Relaxed structures: Hg2SeS

In Hg2SeS, every Hg atom was replaced by Zn or Pb. Each began in the structure of Hg2SeS, and the atoms and the lattice relaxed within its symmetry.

Zn2SeS (P-4m2), relaxed in LDA (GPAW):
{"group": "P-4m2", "cell": {"a": 3.836, "c": 5.422}, "sites": [["S", "1b", 0.5, 0.5, 0], ["Se", "1d", 0, 0, 0.5], ["Zn", "2g", 0, 0.5, 0.2366]]}
